Crystal record: ScGa2AlSb4 (C2/m)

This crystal was derived from InGa2AlAs4 (C2/m; itself made from AlAs by substitution) by replacing As by Sb, then replacing In by Sc.

Structure relaxed by r2SCAN in a DFT program. Relaxed separately: the hybrid HSE06, PBEsol and the machine-learned potential MACE-MPA-0.

Computing times, on virtual CPUs of a shared AMD EPYC server
Method | k-points | One run
r2SCAN | 10×6×10 | 80 s on 2 CPUs
PBEsol | 10×6×10 | 1.8 min on 1 CPU
HSE06 | 8×5×8 | 2.1 min on 8 CPUs
MACE-MPA-0 | n/a | under 1 s on 1 CPU
One run is the wall time to compute the 8-atom cell from scratch, at fixed geometry with those k-points, plus any analysis of its bands, orbitals and charges, which differs between methods.

HSE06 tends to make a metal's bands too wide and its moments too large, so a GGA is often nearer to measurement. The density of states is a broadened average over interpolated bands, and can be 20% or more from the value at the Fermi level itself.

The crystal is monoclinic, C2/m (No. 12), with a = 14.813 Å, b = 4.076 Å, c = 7.365 Å, β = 118.7°. Its sites are Al 2a (0, 0, 0); Ga 4i (0.2558, 0, 0.257); Sb 4i (0.6247, 0, 0.280), 4i (0.1246, 0, 0.806); Sc 2d (0, 1/2, 1/2).

At 0 K, r2SCAN finds no imaginary vibration at the zone centre.

Formation energy (eV/atom): r2SCAN gives −0.161, HSE06 gives −0.178, PBEsol gives −0.152, MACE-MPA-0 gives −0.150
Volume per atom (Å³): r2SCAN gives 24.39, HSE06 gives 24.34, PBEsol gives 23.73, MACE-MPA-0 gives 24.46
Bulk modulus (GPa): PBEsol gives 62, MACE-MPA-0 gives 45
Density of states at E_F (states/eV per atom): r2SCAN gives 0.43, HSE06 gives 0.35, PBEsol gives 0.49
Highest phonon at Γ (cm⁻¹): r2SCAN gives 224, PBEsol gives 222, MACE-MPA-0 gives 194

It has no band gap in r2SCAN. It has none in HSE06 either.